Relaxed structures: Si6GeC5

The amount of Bi in Si6GeC5 was varied, by putting it in place of one Si atom (site 2 of 3) in cells of 36 and 12 atoms. In each cell the atoms and the lattice relaxed.

Si6GeC5 (P31m), relaxed in optB88-vdW (SIESTA):
{"group": "P31m", "cell": {"a": 5.625, "c": 5.342}, "sites": [["C", "2b", "1/3", "2/3", 0.8767], ["C", "3c", 0, 0.651, 0.3753], ["Ge", "1a", 0, 0, 0.8714], ["Si", "1a", 0, 0, 0.4427], ["Si", "2b", "1/3", "2/3", 0.5093], ["Si", "3c", 0, 0.6183, 0.0127]]}

Bi substituting for Si (site 2 of 3) in Si6GeC5 (P31m), 5.56% Bi, spin-polarized, relaxed in r2SCAN (VASP):
{"group": "R3", "cell": {"a": 9.734, "c": 16.1}, "sites": [["Bi", "3a", 0, 0, 0.9512], ["C", "3a", 0, 0, 0.0962], ["C", "3a", 0, 0, 0.4039], ["C", "3a", 0, 0, 0.7372], ["C", "9b", 0.0001, 0.6638, 0.7353], ["C", "9b", 0.0835, 0.5497, 0.5599], ["C", "9b", 0.1017, 0.8834, 0.5687], ["C", "9b", 0.1036, 0.8826, 0.2397], ["Ge", "9b", 0.0012, 0.3372, 0.7332], ["Si", "3a", 0, 0, 0.2814], ["Si", "3a", 0, 0, 0.613], ["Si", "9b", 0.0021, 0.6641, 0.9466], ["Si", "9b", 0.0021, 0.3307, 0.2584], ["Si", "9b", 0.0804, 0.8734, 0.4478], ["Si", "9b", 0.0808, 0.8703, 0.122], ["Si", "9b", 0.0822, 0.8704, 0.7774]]}

Bi substituting for Si (site 2 of 3) in Si6GeC5 (P31m), 5.56% Bi, spin-polarized, relaxed in PBE (VASP):
{"group": "R3", "cell": {"a": 9.789, "c": 16.171}, "sites": [["Bi", "3a", 0, 0, 0.9512], ["C", "3a", 0, 0, 0.0957], ["C", "3a", 0, 0, 0.4038], ["C", "3a", 0, 0, 0.7373], ["C", "9b", 0.003, 0.6695, 0.0686], ["C", "9b", 0.0828, 0.5496, 0.56], ["C", "9b", 0.1016, 0.8834, 0.5689], ["C", "9b", 0.1035, 0.8825, 0.2398], ["Ge", "9b", 0.0012, 0.3372, 0.7332], ["Si", "3a", 0, 0, 0.2814], ["Si", "3a", 0, 0, 0.6132], ["Si", "9b", 0.002, 0.664, 0.9468], ["Si", "9b", 0.0022, 0.3308, 0.2577], ["Si", "9b", 0.0798, 0.8733, 0.4479], ["Si", "9b", 0.0802, 0.8697, 0.122], ["Si", "9b", 0.0814, 0.8699, 0.7775]]}

Bi substituting for Si (site 2 of 3) in Si6GeC5 (P31m), 16.7% Bi, relaxed in r2SCAN (VASP):
12
Lattice="0 0 5.4926 4.9855 2.8784 0 0 5.7568 0" pbc="T T T"
Si 3.169 3.666 0.091
Si 1.888 6.669 0.091
Si 4.914 6.936 0.091
C 1.727 1.294 1.952
C 3.581 3.614 1.952
C 4.664 6.605 1.952
Si 0 1.919 2.407
Si 3.324 1.919 2.756
Bi 1.662 4.797 2.813
Ge 0 1.919 4.707
C 3.324 1.919 4.761
C 1.662 4.797 5.265

Bi substituting for Si (site 2 of 3) in Si6GeC5 (P31m), 16.7% Bi, relaxed in PBE (VASP):
12
Lattice="0 0 5.5177 5.0141 2.8949 0 0 5.7898 0" pbc="T T T"
Si 3.182 3.682 0.092
Si 1.906 6.704 0.092
Si 4.941 6.983 0.092
C 1.739 1.305 1.961
C 3.603 3.632 1.961
C 4.686 6.643 1.961
Si 0 1.93 2.408
Si 3.343 1.93 2.773
Bi 1.671 4.825 2.826
Ge 0 1.93 4.73
C 3.343 1.93 4.782
C 1.671 4.825 5.29

Bi substituting for Si (site 2 of 3) in Si6GeC5 (P31m), 16.7% Bi, relaxed in optB88-vdW (SIESTA):
12
Lattice="0 0 5.567 5.0556 2.9188 0 0 5.8377 0" pbc="T T T"
Si 3.215 3.715 0.091
Si 1.916 6.764 0.091
Si 4.98 7.034 0.091
C 1.752 1.329 1.974
C 3.646 3.656 1.974
C 4.714 6.69 1.974
Si 0 1.946 2.441
Si 3.37 1.946 2.801
Bi 1.685 4.865 2.854
Ge 0 1.946 4.771
C 3.37 1.946 4.826
C 1.685 4.865 5.342
